Crystal record: YNbPtZn (Pm)

This crystal was modelled from YNbNiZn (Pm; itself made from CuZr by substitution) by replacing Ni by Pt.

Method
We optimised the atoms and lattice with plane-wave PBE in VASP, keeping the symmetry. We then ran r2SCAN (VASP) on the result.

Computing times, on virtual CPUs of a shared server
Method | k-points | One run
PBE (VASP) | 12×9×8 | 2.4 min on 2 CPUs
r2SCAN (VASP) | 12×9×8 | 6.6 min on 6 CPUs
One run is the wall time to compute the 4-atom cell from scratch, at fixed geometry with those k-points, plus any analysis of its bands, orbitals and charges, which differs between methods.

A machine-learned potential finds that this structure, once disturbed, distorts and gains at least 5 meV per atom. The density of states is a broadened average over interpolated bands, and can be 20% or more from the value at the Fermi level itself. The Fermi velocity is from interpolated bands, which at times puts it 10 to 20% too low.

Structure
The crystal is monoclinic (Pm). Its primitive cell in extended XYZ format, in Å:
4
Lattice="3.4085 0 0.1662 0 4.4572 0 -1.3068 0 5.0817" pbc="T T T"
Pt -0.381 0 1.69
Zn -0.717 2.229 3.303
Y 0.999 0 4.24
Nb 0.894 2.229 1.096

Properties
Property | PBE | r2SCAN
Formation energy (eV/atom) | −0.374 | n/a
Volume per atom (Å³) | 19.54 | n/a
Density of states at E_F (states/eV per atom) | 0.90 | 0.80
Mean Fermi velocity (10⁵ m/s) | 2.5 | 2.7

It has no band gap in PBE. The machine-learned potential SevenNet-l3i5 has no result, as it relaxes the parent to another structure.